Monoclinic Ca2ScMoO6 from first principles

The starting structure is a calculated one from the Alexandria database (agm002364781).

Method
Our DFT code relaxed the cell in PBEsol, with our DFT code's soft PAW datasets, plane waves to 420 eV, Gaussian smearing of 0.1 eV. That geometry also served for optB88-vdW+U (VASP; U = 4.38 eV on Mo d). A copy was also relaxed with the machine-learned potential MACE-MPA-0.

Computing times, on virtual CPUs of a shared AMD EPYC server
Method | k-points | One run
PBEsol (our DFT code) | 7×7×7 | 97 s on 1 CPU
optB88-vdW+U (VASP) | 7×7×7 | not given
r2SCAN (our DFT code) | 7×7×7 | 91 s on 1 CPU
r2SCAN-L (VASP) | 7×7×7 | not given
HISS (our DFT code) | 4×4×4 | 1.9 min on 2 CPUs
HSE06 (VASP) | 4×4×4 | not given
MACE-MPA-0 | n/a | under 1 s on 1 CPU
PBEsol+DMFT (w2dynamics) | 8×8×8 | not given
One run is the wall time to compute the 10-atom cell from scratch, at fixed geometry with those k-points, plus any analysis of its bands, orbitals and charges, which differs between methods. DMFT's k-points and times are for primitive cells, which can have fewer atoms, and one run covers its bands and all the iterations of its loop.

PBEsol: This metal's phonons change too much with the k-mesh or smearing to give. PBEsol often misses the gap of magnetic compounds like this one. The density of states is a broadened average over interpolated bands, and can be 20% or more from the value at the Fermi level itself. Bulk Ca2ScMoO6 was computed with parallel spins. At its relaxed geometry under PBEsol, one antiparallel start ends within 15 meV per magnetic atom, so the true order is left open.

Structure
The crystal is monoclinic (C2/m). Its primitive cell in POSCAR format:
Ca2ScMoO6
1.0
-1.5395 2.7792 -4.4844
-1.5395 -2.7792 -4.4844
-3.2475 0 4.4824
O Ca Sc Mo
6 2 1 1
Direct
0.7395 0.7395 0.8414
0.2605 0.2605 0.1586
0.1983 0.6882 0.6851
0.8017 0.3118 0.3149
0.3118 0.8017 0.3149
0.6882 0.1983 0.6851
0.7513 0.7513 0.2722
0.2487 0.2487 0.7278
0 0 0
0.5 0.5 0.5

Properties
Property | Method and value
Formation energy (eV/atom) | PBEsol gives −2.905
Bulk modulus (GPa) | PBEsol gives 164, MACE-MPA-0 gives 148
Density of states within 0.4 eV of E_F (states/eV per atom) | PBEsol gives 0.38, optB88-vdW+U gives 0.01
Shear modulus (GPa) | PBEsol gives 80, MACE-MPA-0 gives 70

Stability
At 0 K, PBEsol finds no imaginary vibration at the zone centre, though MACE-MPA-0 finds it unstable, with imaginary vibration in a supercell of 80 atoms (down to 112i cm⁻¹).